Relaxed structures: SrRu2O6

Films of SrRu2O6 with (10-11) faces were cut to different thicknesses. Each has the bulk's composition, and bare surfaces. The in-plane lattice was held at the bulk's, and all atoms relaxed.

The (10-11) surface of SrRu2O6 (P-31m), 6.8 Å film, relaxed in r2SCAN:
18
Lattice="7.3299 0.0045 0 -1.8887 4.9068 0 0 0 18.5337" pbc="T T F"
O 1.381 2.909 6.417
O 6.415 1.031 6.808
O 5.414 3.316 6.943
Ru -0.142 2.773 7.248
Sr 3.744 1.353 7.413
O -0.101 4.708 7.838
Ru 7.272 0.048 8.117
O 3.387 4.869 8.733
O 0.075 1.939 8.87
O 3.237 2.152 9.663
O 5.366 4.134 9.801
Ru 3.37 4.049 10.417
O 1.524 4.291 10.696
Sr -0.432 2.739 11.121
Ru 3.453 1.318 11.285
O 5.228 0.78 11.591
O 4.227 3.066 11.725
O 1.931 1.183 12.117

The (10-11) surface of SrRu2O6 (P-31m), 6.8 Å film, relaxed in PBEsol:
18
Lattice="7.2972 0 0 -1.8833 4.8927 0 0 0 18.5337" pbc="T T F"
O 1.331 2.936 6.451
O 6.324 1.073 6.79
O 5.326 3.345 6.941
Ru -0.204 2.792 7.27
Sr 3.722 1.314 7.415
O -0.138 4.721 7.812
Ru 7.185 0.075 8.106
O 3.368 4.872 8.754
O 0.006 1.94 8.885
O 3.288 2.136 9.649
O 5.341 4.097 9.78
Ru 3.407 4.002 10.428
O 1.549 4.248 10.722
Sr -0.427 2.763 11.119
Ru 3.499 1.285 11.264
O 5.266 0.732 11.593
O 4.267 3.004 11.744
O 1.963 1.141 12.083

The (10-11) surface of SrRu2O6 (P-31m), 10.2 Å film, relaxed in r2SCAN:
27
Lattice="7.3299 0.0045 0 -1.8887 4.9068 0 0 0 21.9177" pbc="T T F"
O 1.258 2.824 6.127
O 6.424 0.943 6.608
O 5.342 3.197 6.861
Ru -0.189 2.709 7.038
Sr 3.563 1.447 7.66
O -0.18 4.563 7.823
Ru 5.296 4.874 7.96
O 3.304 4.691 8.501
O 0.068 1.874 8.654
O 5.254 4.165 9.768
O 3.099 2.304 9.887
Ru 3.43 4.143 10.31
O 1.528 4.522 10.768
Sr -0.235 2.726 10.959
O 5.331 0.935 11.15
Ru 3.429 1.314 11.608
O 3.76 3.153 12.03
O 1.605 1.292 12.15
O -0.539 3.579 13.264
O 3.555 0.766 13.417
Ru 1.563 0.583 13.958
O -0.291 0.89 14.095
Sr 3.296 4.01 14.258
Ru -0.282 2.744 14.88
O 1.517 2.26 15.057
O 0.435 4.514 15.31
O 5.601 2.633 15.79

The (10-11) surface of SrRu2O6 (P-31m), 10.2 Å film, relaxed in PBEsol:
27
Lattice="7.2972 0 0 -1.8833 4.8927 0 0 0 21.9177" pbc="T T F"
O 1.457 2.813 6.372
O 6.511 0.864 6.546
Ru -0.114 2.592 7.075
O 5.356 3.072 7.054
Sr 3.496 1.409 7.707
O -0.161 4.472 7.835
Ru 5.298 4.799 7.984
O 3.332 4.717 8.517
O 0.088 1.771 8.707
O 5.236 4.102 9.791
O 3.072 2.29 9.898
Ru 3.416 4.128 10.324
O 1.523 4.501 10.732
Sr -0.236 2.718 10.959
O 5.302 0.935 11.186
Ru 3.409 1.308 11.594
O 3.753 3.146 12.019
O 1.589 1.334 12.127
O -0.56 3.665 13.211
O 3.493 0.719 13.4
Ru 1.527 0.637 13.934
O -0.311 0.964 14.083
Sr 3.329 4.027 14.21
Ru -0.358 2.843 14.843
O 1.469 2.364 14.863
O 0.314 4.571 15.371
O 5.368 2.623 15.545

The (10-11) surface of SrRu2O6 (P-31m), 13.5 Å film, relaxed in r2SCAN:
36
Lattice="7.3299 0.0045 0 -1.8887 4.9068 0 0 0 25.3017" pbc="T T F"
O 1.334 2.836 6.323
O 6.404 1.016 6.669
O 5.384 3.279 6.847
Ru -0.176 2.755 7.152
Sr 3.634 1.426 7.547
O -0.177 4.638 7.865
Ru 7.179 0.013 7.996
O 3.307 4.658 8.495
O -0.033 1.902 8.769
O 3.163 2.176 9.812
O 5.26 4.121 9.76
Ru 3.425 4.026 10.284
O 1.543 4.378 10.698
Sr -0.378 2.749 11.129
O 5.32 0.803 11.189
Ru 3.43 1.209 11.494
O 3.806 3.034 11.937
O 1.55 1.239 11.96
O 3.415 0.673 13.342
O -0.73 3.784 13.365
Ru 1.535 0.702 13.808
O -0.355 1.108 14.113
Sr 3.455 4.069 14.173
O 1.533 2.44 14.604
Ru -0.348 2.792 15.018
O 5.146 2.702 15.542
O -0.087 4.642 15.49
O 4.998 0.009 16.533
O -0.231 2.16 16.807
Ru 5.116 1.902 17.306
O 3.253 2.18 17.437
Sr 1.331 0.485 17.755
Ru 3.252 4.063 18.15
O 5.022 3.543 18.455
O 5.891 0.899 18.632
O 1.742 3.982 18.979

The (10-11) surface of SrRu2O6 (P-31m), 13.5 Å film, relaxed in PBEsol:
36
Lattice="7.2972 0 0 -1.8833 4.8927 0 0 0 25.3017" pbc="T T F"
O 1.401 2.817 6.434
O 6.385 1.015 6.676
O 5.363 3.26 6.899
Ru -0.158 2.726 7.197
Sr 3.611 1.426 7.574
O -0.162 4.615 7.868
Ru 7.156 0.009 8.013
O 3.308 4.675 8.514
O -0.044 1.87 8.81
O 3.143 2.164 9.82
O 5.247 4.081 9.762
Ru 3.412 4.012 10.296
O 1.542 4.359 10.701
Sr -0.369 2.744 11.14
O 5.299 0.81 11.196
Ru 3.42 1.205 11.496
O 3.782 3.035 11.943
O 1.542 1.239 11.966
O 3.399 0.663 13.336
O -0.724 3.76 13.359
Ru 1.521 0.697 13.806
O -0.357 1.092 14.106
Sr 3.428 4.051 14.162
O 1.517 2.436 14.601
Ru -0.354 2.783 15.006
O 5.108 2.714 15.539
O -0.085 4.631 15.482
O 4.985 0.032 16.491
O -0.25 2.12 16.787
Ru 5.083 1.893 17.288
O 3.22 2.18 17.434
Sr 1.331 0.476 17.728
Ru 3.216 4.069 18.104
O 4.992 3.534 18.403
O 5.853 0.887 18.626
O 1.657 3.978 18.868
